Relaxed structures: FeB

Biaxial strain was applied to FeB in the (001) plane. Positive strain is tensile. The atoms and the rest of the lattice relaxed, so that the only stress is the imposed one.

FeB (Pnma), -2% biaxial strain in the (001) plane, spin-polarized, relaxed in PBE (VASP):
{"group": "Pnma", "cell": {"a": 5.305, "b": 2.886, "c": 4.064}, "sites": [["B", "4c", 0.0348, 0.25, 0.881], ["Fe", "4c", 0.1768, 0.25, 0.3772]]}

FeB (Pnma), -1% biaxial strain in the (001) plane, spin-polarized, relaxed in PBE (VASP):
{"group": "Pnma", "cell": {"a": 5.359, "b": 2.916, "c": 4.028}, "sites": [["B", "4c", 0.0347, 0.25, 0.881], ["Fe", "4c", 0.1773, 0.25, 0.3785]]}

FeB (Pnma), +1% biaxial strain in the (001) plane, spin-polarized, relaxed in PBE (VASP):
{"group": "Pnma", "cell": {"a": 5.467, "b": 2.975, "c": 3.965}, "sites": [["B", "4c", 0.0342, 0.25, 0.8812], ["Fe", "4c", 0.1783, 0.25, 0.3804]]}

FeB (Pnma), +2% biaxial strain in the (001) plane, spin-polarized, relaxed in PBE (VASP):
{"group": "Pnma", "cell": {"a": 5.521, "b": 3.004, "c": 3.938}, "sites": [["B", "4c", 0.0339, 0.25, 0.8814], ["Fe", "4c", 0.1787, 0.25, 0.3811]]}

FeB (Pnma), +2% biaxial strain in the (001) plane, other dimensions held, spin-polarized, relaxed in PBE (VASP):
{"group": "Pnma", "cell": {"a": 5.521, "b": 3.004, "c": 3.995}, "sites": [["B", "4c", 0.034, 0.25, 0.8822], ["Fe", "4c", 0.1785, 0.25, 0.3805]]}
